Relaxed structures: Ga3AlP3As

In Ga3AlP3As, every Ga atom was replaced by B or In. Each began in the structure of Ga3AlP3As, and the atoms and the lattice relaxed within its symmetry.

Ga3AlP3As (Pmm2), relaxed in r2SCAN (VASP):
{"group": "Pmm2", "cell": {"a": 3.896, "b": 3.897, "c": 11.014}, "sites": [["Al", "1d", 0.5, 0.5, 0.2435], ["As", "1b", 0, 0.5, 0.3751], ["Ga", "1a", 0, 0, 0.5069], ["Ga", "1a", 0, 0, 0.9973], ["Ga", "1d", 0.5, 0.5, 0.7521], ["P", "1b", 0, 0.5, 0.8747], ["P", "1c", 0.5, 0, 0.1208], ["P", "1c", 0.5, 0, 0.6295]]}

Ga3AlP3As (Pmm2), relaxed in PBEsol (VASP):
{"group": "Pmm2", "cell": {"a": 3.889, "b": 3.889, "c": 10.999}, "sites": [["Al", "1d", 0.5, 0.5, 0.2432], ["As", "1b", 0, 0.5, 0.3757], ["Ga", "1a", 0, 0, 0.5077], ["Ga", "1a", 0, 0, 0.9968], ["Ga", "1d", 0.5, 0.5, 0.7523], ["P", "1b", 0, 0.5, 0.8745], ["P", "1c", 0.5, 0, 0.1199], ["P", "1c", 0.5, 0, 0.6299]]}

Ga3AlP3As (Pmm2), relaxed in LAK (VASP):
{"group": "Pmm2", "cell": {"a": 3.942, "b": 3.944, "c": 11.139}, "sites": [["Al", "1d", 0.5, 0.5, 0.2431], ["As", "1b", 0, 0.5, 0.3739], ["Ga", "1a", 0, 0, 0.5063], ["Ga", "1a", 0, 0, 0.9981], ["Ga", "1d", 0.5, 0.5, 0.7521], ["P", "1b", 0, 0.5, 0.8753], ["P", "1c", 0.5, 0, 0.122], ["P", "1c", 0.5, 0, 0.6294]]}

B3AlP3As (Pmm2), relaxed in r2SCAN (VASP):
{"group": "Pmm2", "cell": {"a": 3.365, "b": 3.38, "c": 9.917}, "sites": [["Al", "1d", 0.5, 0.5, 0.2427], ["As", "1b", 0, 0.5, 0.4092], ["B", "1a", 0, 0, 0.5298], ["B", "1a", 0, 0, 0.9757], ["B", "1d", 0.5, 0.5, 0.752], ["P", "1b", 0, 0.5, 0.8639], ["P", "1c", 0.5, 0, 0.0866], ["P", "1c", 0.5, 0, 0.6401]]}

B3AlP3As (Pmm2), relaxed in PBEsol (VASP):
{"group": "Pmm2", "cell": {"a": 3.334, "b": 3.372, "c": 9.936}, "sites": [["Al", "1d", 0.5, 0.5, 0.2409], ["As", "1b", 0, 0.5, 0.4116], ["B", "1a", 0, 0, 0.5316], ["B", "1a", 0, 0, 0.9743], ["B", "1d", 0.5, 0.5, 0.7522], ["P", "1b", 0, 0.5, 0.8636], ["P", "1c", 0.5, 0, 0.0844], ["P", "1c", 0.5, 0, 0.6415]]}

B3AlP3As (Pmm2), relaxed in LAK (VASP):
{"group": "Pmm2", "cell": {"a": 3.386, "b": 3.404, "c": 9.969}, "sites": [["Al", "1d", 0.5, 0.5, 0.2422], ["As", "1b", 0, 0.5, 0.4085], ["B", "1a", 0, 0, 0.5293], ["B", "1a", 0, 0, 0.9763], ["B", "1d", 0.5, 0.5, 0.7521], ["P", "1b", 0, 0.5, 0.8643], ["P", "1c", 0.5, 0, 0.0874], ["P", "1c", 0.5, 0, 0.64]]}

In3AlP3As (Pmm2), relaxed in r2SCAN (VASP):
{"group": "Pmm2", "cell": {"a": 4.121, "b": 4.135, "c": 11.699}, "sites": [["Al", "1d", 0.5, 0.5, 0.756], ["As", "1c", 0.5, 0, 0.6408], ["In", "1a", 0, 0, 0.5031], ["In", "1a", 0, 0, 0.9926], ["In", "1d", 0.5, 0.5, 0.2477], ["P", "1b", 0, 0.5, 0.3758], ["P", "1b", 0, 0.5, 0.8635], ["P", "1c", 0.5, 0, 0.1204]]}

In3AlP3As (Pmm2), relaxed in PBEsol (VASP):
{"group": "Pmm2", "cell": {"a": 4.112, "b": 4.125, "c": 11.649}, "sites": [["Al", "1d", 0.5, 0.5, 0.7564], ["As", "1c", 0.5, 0, 0.6403], ["In", "1a", 0, 0, 0.5026], ["In", "1a", 0, 0, 0.9929], ["In", "1d", 0.5, 0.5, 0.2476], ["P", "1b", 0, 0.5, 0.3754], ["P", "1b", 0, 0.5, 0.8643], ["P", "1c", 0.5, 0, 0.1205]]}

In3AlP3As (Pmm2), held on the lattice of Ga3AlP3As, relaxed in r2SCAN (VASP):
{"group": "Pmm2", "cell": {"a": 3.896, "b": 3.896, "c": 11.014}, "sites": [["Al", "1d", 0.5, 0.5, 0.2434], ["As", "1b", 0, 0.5, 0.3577], ["In", "1a", 0, 0, 0.0084], ["In", "1a", 0, 0, 0.496], ["In", "1d", 0.5, 0.5, 0.7521], ["P", "1b", 0, 0.5, 0.8803], ["P", "1c", 0.5, 0, 0.1382], ["P", "1c", 0.5, 0, 0.624]]}

In3AlP3As (Pmm2), held on the lattice of Ga3AlP3As, relaxed in PBEsol (VASP):
{"group": "Pmm2", "cell": {"a": 3.889, "b": 3.89, "c": 10.999}, "sites": [["Al", "1d", 0.5, 0.5, 0.2431], ["As", "1b", 0, 0.5, 0.3582], ["In", "1a", 0, 0, 0.008], ["In", "1a", 0, 0, 0.4965], ["In", "1d", 0.5, 0.5, 0.7522], ["P", "1b", 0, 0.5, 0.8801], ["P", "1c", 0.5, 0, 0.1375], ["P", "1c", 0.5, 0, 0.6243]]}
